Relaxed structures: V2O3

Films of V2O3 with (0001) faces were cut to different thicknesses. Each has the bulk's composition, and bare surfaces. The in-plane lattice was held at the bulk's, and all atoms relaxed.

The (0001) surface of V2O3 (R-3c), 7.1 Å film, spin-polarized, relaxed in PBEsol (VASP) (doubtful):
15
Lattice="4.7807 -0.0001 0 -2.3903 4.1403 0 0 0 19.9391" pbc="T T F"
V 0 1.38 7.083
O 1.676 1.345 7.553
O -0.807 2.848 7.553
O 1.523 4.086 7.553
V 2.391 2.76 8.713
V 2.391 0 8.814
O 3.17 1.411 9.97
O 0.833 2.76 9.97
O -1.611 4.109 9.97
V 0 1.38 11.126
V 2.391 2.76 11.226
O 4.066 0.035 12.386
O 1.523 1.433 12.386
O -0.807 2.672 12.386
V 2.391 0 12.856
